Computed properties of HfTaN (Cmmm)

This crystal was modelled from HfZrN (Cmmm; itself made from Hf2N by substitution) by replacing Zr by Ta.

Method
Structure relaxed by r2SCAN in our DFT code. Relaxed separately: the hybrid HSE06 (our DFT code).

Computing times, on virtual CPUs of a shared AMD EPYC server
Method | k-points | One run
r2SCAN (our DFT code) | 8×8×12 | 64 s on 1 CPU
r2SCAN-L (VASP) | 8×8×12 | not given
r2SCAN+SOC (our DFT code) | 8×8×12 | 95 s on 2 CPUs
HISS (our DFT code) | 7×7×10 | 65 s on 6 CPUs
HSE06 (our DFT code) | 7×7×10 | 70 s on 6 CPUs
One run is the wall time to compute the 6-atom cell from scratch, at fixed geometry with those k-points, plus any analysis of its bands, orbitals and charges, which differs between methods.

The plasma energy is the unscreened one, from the bands' slopes on the Fermi surface, which was sampled on a fine grid of its own, and not on the k-mesh. It is not the plasmon's energy, which is shifted by transitions between bands. Among metals that have been measured, Drude fits to optical data mostly come within 10% of such values for simple and noble metals. They are up to about 40% lower for transition metals and their compounds, and lower still for strongly correlated ones. The mean over directions is a root mean square. Spin-orbit coupling can matter with Hf and Ta: in tests on metals with 5d elements, it lowered the plasma energy by 5% typically and 17% at most. The product ρλ of resistivity and mean free path follows from the Fermi surface alone, which was sampled on a fine grid of its own, and not on the k-mesh. It assumes one mean free path λ for all electrons, and gives neither ρ nor λ by itself. The smaller it is, the less resistivity a thin film's or wire's surfaces add. As a guide to real films it is rough: among metals that have been measured, fits to resistivity against thickness match it for some, and are larger for most, at times tenfold. The mean over directions is a harmonic one. Spin-orbit coupling can matter with Hf and Ta: in tests on W and Pt, it raised ρλ by 10 to 25%. HSE06 tends to make a metal's bands too wide and its moments too large, so a GGA is often nearer to measurement.

Structure
The crystal is orthorhombic (Cmmm). Its primitive cell in fractional coordinates:
a, b, c = 5.226, 5.226, 3.16 Å; α, β, γ = 90°, 90°, 93.06°
N 0 0 0
N 0.5 0.5 0.5
Ta 0.7936 0.7936 0.5
Ta 0.2064 0.2064 0.5
Hf 0.7099 0.2901 0
Hf 0.2901 0.7099 0

Stability
At 0 K, PBEsol in our DFT code finds it unstable, with imaginary vibration at the zone centre (down to 45i cm⁻¹).

Properties
Property | r2SCAN | HSE06
Formation energy (eV/atom) | −1.110 | −1.068
Volume per atom (Å³) | 14.37 | 14.34
Drude plasma energy (mean over directions), in eV | 4.78 | n/a
Resistivity times mean free path, ρλ (mean over directions), in 10⁻¹⁶ Ω m² | 11.6 | n/a

It has no band gap in r2SCAN, and the states at the Fermi level are mainly Ta d and Hf d. It has none in HISS or HSE06 either.